Magnetic moments of CoAu2O4 (Pnma)

The starting structure is that of Ag2CrO4 (Pnma), with Cr replaced by Co, and Ag replaced by Au.

Method
VASP relaxed the atoms and the lattice in PBE+U, with PBE PAW potentials (O, Co, Au), a 520 eV cutoff, Gaussian smearing of 0.05 eV, U = 3.32 eV on Co d and 3×3×3 k-points along the computed cell's own vectors. r2SCAN was run once at that geometry, with no U, from the same starting spins. The spins are collinear and spin–orbit coupling is left out, so no moment has an orbital part. An atom's moment is the part within a sphere round it, so the atoms' moments needn't add up to the cell's. In a test, such moments on V to Ni lay typically 0.2 to 0.4 μB from measured ordered moments. In a test, a search of spin orders like the one below ended with antiparallel spins for three in four known antiferromagnets, and with parallel ones for seven in eight ferromagnets.

Computing times, on virtual CPUs of a shared server
Method | k-points | Work | Runs | Total CPU time
PBE+U (VASP) | 3×3×3 | 1 cell of 28 atoms, relaxed | 6 | 5.3 h
r2SCAN (VASP) | 3×3×3 | 1 cell of 28 atoms, fixed geometry | 1 | 54 min
A total includes any relaxation, mostly from another method's geometry, and further runs for band edges, spin states, other properties or references, whose cells and meshes can differ.

The atoms moved far, or the cell changed much in shape, as it relaxed. So its bonds may not be those of the starting structure. The PBE+U formation energy is against the pure elements, each relaxed by the same method but with no U on Co. It includes the fitted corrections of Wang et al. (2021) that the Materials Project uses: −0.687 eV for each O and −1.638 eV for each Co. In a test on known compounds, such values lay typically 0.05 eV per atom from measured enthalpies, and over 0.18 in one case of ten. It doesn't show whether the crystal is stable against other compounds.

Structure
The crystal is orthorhombic, Pnma (No. 62), with a = 7.061 Å, b = 7.271 Å, c = 7.506 Å. These and the sites are of the conventional cell, and the computed one has 28 atoms.

Element | Site | Position | Spin moment in PBE+U (μB) | Spin moment in r2SCAN (μB)
O | 4c | 0.0859, 1/4, 0.9025 | 0.04 | 0.06
O | 4c | 0.4447, 1/4, 0.1052 | 0.07 | 0.10
O | 8d | 0.1733, 0.5238, 0.2150 | 0.05 | 0.06
Co | 4c | 0.1329, 3/4, 0.3581 | 2.67 | 2.65
Au | 4a | 0, 0, 0 | 0.01 | −0.01
Au | 4c | 0.1978, 1/4, 0.2627 | 0.03 | 0.00

Results
Property | Method and value
Net spin moment of the 28-atom cell | PBE+U gives 12.00 μB, r2SCAN gives 12.00 μB
Formation energy | PBE+U gives −0.654 eV/atom
Volume | PBE+U gives 13.76 Å³ per atom

In PBE+U the state given has parallel spins, and a gap at the computed k-points. Its spins started with sizes of 4 μB on Co. The crystal was first relaxed from a start with parallel spins, and two other patterns of signs were then tried at that geometry. The first state is the one given. The nearest other had antiparallel spins that cancel, and lay 1 meV per atom of Co above it. So small a difference leaves the true order open. The relaxation kept the symmetry of the atoms and their starting spins. Any distortions of under 0.02 Å were then averaged out.